Relaxed structures: CsNdS2

In CsNdS2, every S atom was replaced by O or Se. Each began in the structure of CsNdS2, and the atoms and the lattice relaxed within its symmetry.

CsNdS2 (R-3m), spin-polarized, relaxed in r2SCAN (our DFT code):
{"group": "R-3m", "cell": {"a": 4.237, "c": 24.142}, "sites": [["Cs", "3a", 0, 0, 0], ["Nd", "3b", 0, 0, 0.5], ["S", "6c", 0, 0, 0.2279]]}

CsNdS2 (R-3m), spin-polarized, relaxed in r2SCAN0 (our DFT code):
{"group": "R-3m", "cell": {"a": 4.226, "c": 24.149}, "sites": [["Cs", "3a", 0, 0, 0], ["Nd", "3b", 0, 0, 0.5], ["S", "6c", 0, 0, 0.2283]]}

CsNdS2 (R-3m), spin-polarized, relaxed in HSE06 (our DFT code):
{"group": "R-3m", "cell": {"a": 4.235, "c": 24.088}, "sites": [["Cs", "3a", 0, 0, 0], ["Nd", "3b", 0, 0, 0.5], ["S", "6c", 0, 0, 0.228]]}

CsNdO2 (R-3m), spin-polarized, relaxed in r2SCAN (our DFT code):
{"group": "R-3m", "cell": {"a": 3.673, "c": 20.59}, "sites": [["Cs", "3a", 0, 0, 0], ["Nd", "3b", 0, 0, 0.5], ["O", "6c", 0, 0, 0.2226]]}

CsNdO2 (R-3m), spin-polarized, relaxed in HSE06 (our DFT code):
{"group": "R-3m", "cell": {"a": 3.67, "c": 20.6}, "sites": [["Cs", "3a", 0, 0, 0], ["Nd", "3b", 0, 0, 0.5], ["O", "6c", 0, 0, 0.2224]]}

CsNdSe2 (R-3m), spin-polarized, relaxed in r2SCAN0 (our DFT code):
{"group": "R-3m", "cell": {"a": 4.377, "c": 25.033}, "sites": [["Cs", "3a", 0, 0, 0], ["Nd", "3b", 0, 0, 0.5], ["Se", "6c", 0, 0, 0.2295]]}

CsNdSe2 (R-3m), spin-polarized, relaxed in HSE06 (our DFT code):
{"group": "R-3m", "cell": {"a": 4.39, "c": 24.989}, "sites": [["Cs", "3a", 0, 0, 0], ["Nd", "3b", 0, 0, 0.5], ["Se", "6c", 0, 0, 0.2293]]}

CsNdSe2 (R-3m), held on the lattice of CsNdS2, spin-polarized, relaxed in PBEsol (VASP):
{"group": "R-3m", "cell": {"a": 4.164, "c": 23.735}, "sites": [["Cs", "3a", 0, 0, 0], ["Nd", "3b", 0, 0, 0.5], ["Se", "6c", 0, 0, 0.2319]]}

CsNdSe2 (R-3m), held on the lattice of CsNdS2, spin-polarized, relaxed in HSE06 (our DFT code):
{"group": "R-3m", "cell": {"a": 4.235, "c": 24.091}, "sites": [["Cs", "3a", 0, 0, 0], ["Nd", "3b", 0, 0, 0.5], ["Se", "6c", 0, 0, 0.232]]}
